Relaxed structures: InAl2P2Sb

In InAl2P2Sb, every Sb atom was replaced by N or Bi. Each began in the structure of InAl2P2Sb, and the atoms and the lattice relaxed within its symmetry.

InAl2P2Sb (I-4m2), relaxed in LDA (SIESTA):
{"group": "I-4m2", "cell": {"a": 4.098, "c": 17.427}, "sites": [["Al", "4e", 0, 0, 0.1582], ["In", "2b", 0, 0, 0.5], ["P", "4f", 0, 0.5, 0.5861], ["Sb", "2c", 0, 0.5, 0.25]]}

InAl2P2Bi (I-4m2), relaxed in PBEsol (Quantum ESPRESSO):
{"group": "I-4m2", "cell": {"a": 4.155, "c": 17.709}, "sites": [["Al", "4e", 0, 0, 0.1549], ["Bi", "2c", 0, 0.5, 0.25], ["In", "2b", 0, 0, 0.5], ["P", "4f", 0, 0.5, 0.5844]]}

InAl2P2Bi (I-4m2), relaxed in LDA (SIESTA):
{"group": "I-4m2", "cell": {"a": 4.135, "c": 17.633}, "sites": [["Al", "4e", 0, 0, 0.1551], ["Bi", "2c", 0, 0.5, 0.25], ["In", "2b", 0, 0, 0.5], ["P", "4f", 0, 0.5, 0.5845]]}

InAl2P2Bi (I-4m2), held on the lattice of InAl2P2Sb, relaxed in r2SCAN (VASP):
{"group": "I-4m2", "cell": {"a": 4.129, "c": 17.579}, "sites": [["Al", "4e", 0, 0, 0.1552], ["Bi", "2c", 0, 0.5, 0.25], ["In", "2b", 0, 0, 0.5], ["P", "4f", 0, 0.5, 0.5849]]}

InAl2P2Bi (I-4m2), held on the lattice of InAl2P2Sb, relaxed in PBEsol (Quantum ESPRESSO):
{"group": "I-4m2", "cell": {"a": 4.119, "c": 17.505}, "sites": [["Al", "4e", 0, 0, 0.1548], ["Bi", "2c", 0, 0.5, 0.25], ["In", "2b", 0, 0, 0.5], ["P", "4f", 0, 0.5, 0.5845]]}
